Relaxed structures: CaMgSi

In CaMgSi, every Si atom was replaced by Ge or Sn. Each began in the structure of CaMgSi, and the atoms and the lattice relaxed within its symmetry.

CaMgSi (F-43m), relaxed in PBEsol+D3 (GPAW):
{"group": "F-43m", "cell": {"a": 6.636}, "sites": [["Ca", "4a", 0, 0, 0], ["Mg", "4b", 0, 0, 0.5], ["Si", "4c", 0.25, 0.25, 0.25]]}

CaMgSi (F-43m), relaxed in TPSS (VASP):
{"group": "F-43m", "cell": {"a": 6.739}, "sites": [["Ca", "4a", 0, 0, 0], ["Mg", "4b", 0, 0, 0.5], ["Si", "4c", 0.25, 0.25, 0.25]]}

CaMgGe (F-43m), relaxed in PBEsol+D3 (GPAW):
{"group": "F-43m", "cell": {"a": 6.665}, "sites": [["Ca", "4a", 0, 0, 0], ["Ge", "4c", 0.25, 0.25, 0.25], ["Mg", "4b", 0, 0, 0.5]]}

CaMgGe (F-43m), relaxed in TPSS (VASP):
{"group": "F-43m", "cell": {"a": 6.723}, "sites": [["Ca", "4a", 0, 0, 0], ["Ge", "4c", 0.25, 0.25, 0.25], ["Mg", "4b", 0, 0, 0.5]]}

CaMgSn (F-43m), relaxed in r2SCAN (VASP):
{"group": "F-43m", "cell": {"a": 7.134}, "sites": [["Ca", "4a", 0, 0, 0], ["Mg", "4b", 0, 0, 0.5], ["Sn", "4c", 0.25, 0.25, 0.25]]}

CaMgSn (F-43m), relaxed in PBEsol (Quantum ESPRESSO):
{"group": "F-43m", "cell": {"a": 7.068}, "sites": [["Ca", "4a", 0, 0, 0], ["Mg", "4b", 0, 0, 0.5], ["Sn", "4c", 0.25, 0.25, 0.25]]}

CaMgSn (F-43m), relaxed in PBEsol+D3 (GPAW):
{"group": "F-43m", "cell": {"a": 7.017}, "sites": [["Ca", "4a", 0, 0, 0], ["Mg", "4b", 0, 0, 0.5], ["Sn", "4c", 0.25, 0.25, 0.25]]}

CaMgGe (F-43m), held on the lattice of CaMgSi, relaxed in r2SCAN (VASP):
{"group": "F-43m", "cell": {"a": 6.737}, "sites": [["Ca", "4a", 0, 0, 0], ["Ge", "4c", 0.25, 0.25, 0.25], ["Mg", "4b", 0, 0, 0.5]]}

CaMgGe (F-43m), held on the lattice of CaMgSi, relaxed in PBEsol (Quantum ESPRESSO):
{"group": "F-43m", "cell": {"a": 6.679}, "sites": [["Ca", "4a", 0, 0, 0], ["Ge", "4c", 0.25, 0.25, 0.25], ["Mg", "4b", 0, 0, 0.5]]}

CaMgGe (F-43m), held on the lattice of CaMgSi, relaxed in PBEsol+D3 (GPAW):
{"group": "F-43m", "cell": {"a": 6.635}, "sites": [["Ca", "4a", 0, 0, 0], ["Ge", "4c", 0.25, 0.25, 0.25], ["Mg", "4b", 0, 0, 0.5]]}
